Relaxed structures: Ga2TeSe

Sheets with different numbers of (0001) layers were taken from layered Ga2TeSe, stacked as in the bulk. Indices refer to the conventional cell of the ordered crystal (P-3m1). Each sheet stands free in vacuum, and its atoms and in-plane lattice relaxed.

A sheet of Ga2TeSe (P-3m1), 2 layers, relaxed in PBE+D3(BJ) (VASP):
8
Lattice="3.9321 0 0 -1.966 3.4053 0 0 0 25.9359" pbc="T T F"
Te 0 0 6.498
Ga 1.966 1.135 7.848
Ga 1.966 1.135 10.291
Se 0 0 11.399
Se 1.966 1.135 14.537
Ga 0 0 15.644
Ga 0 0 18.088
Te 1.966 1.135 19.438
